Computed properties of SnPbSi14 (P-42m)

This crystal was derived from SnGeSi14 (P-42m; itself made from GeSi7 by substitution) by replacing Ge by Pb.

Our DFT code relaxed the cell in PBEsol, with our DFT code's soft PAW datasets, plane waves to 420 eV, Gaussian smearing of 0.02 eV. That geometry also served for the hybrid HSE06 (our DFT code) and SCAN (VASP). A copy was also relaxed with the machine-learned potential PET-OMat-S.

Computing times, on virtual CPUs of a shared Intel Xeon (Granite Rapids) server
Method | k-points | One run
PBEsol (our DFT code) | 5×5×3 | 82 s on 1 CPU
SCAN (VASP) | 5×5×3 | not given
HSE06 (our DFT code) | 3×3×2 | 4.8 min on 1 CPU
PET-OMat-S | n/a | under 1 s on 1 CPU
One run is the wall time to compute the 16-atom cell from scratch, at fixed geometry with those k-points, plus any analysis of its bands, orbitals and charges, which differs between methods.

Spin-orbit coupling is left out of the properties listed below, though the crystal holds Pb.

Property | Method and value
Band gap (eV) | PBEsol gives 0.00, HSE06 gives 0.43, SCAN gives 0.15
Formation energy (eV/atom) | PBEsol gives 0.123, PET-OMat-S gives 0.130
Volume per atom (Å³) | PBEsol gives 21.76, PET-OMat-S gives 22.27
Bulk modulus (GPa) | PBEsol gives 82, PET-OMat-S gives 76
Highest TO phonon at Γ (cm⁻¹) | PBEsol gives 460, PET-OMat-S gives 470

It has no band gap in PBEsol.

At 0 K, PBEsol finds no imaginary vibration at the zone centre. In PBEsol it is unstable against its elements.

Tetragonal, P-42m (No. 111), with a = 5.584 Å, c = 11.168 Å
Si 4n (0.266, 0.734, 0.1332), 1d (1/2, 1/2, 0), 4m (0, 1/2, 0.2511), 4n (0.261, 0.261, 0.3696), 1b (1/2, 1/2, 1/2)
Pb 1a (0, 0, 0)
Sn 1c (0, 0, 1/2)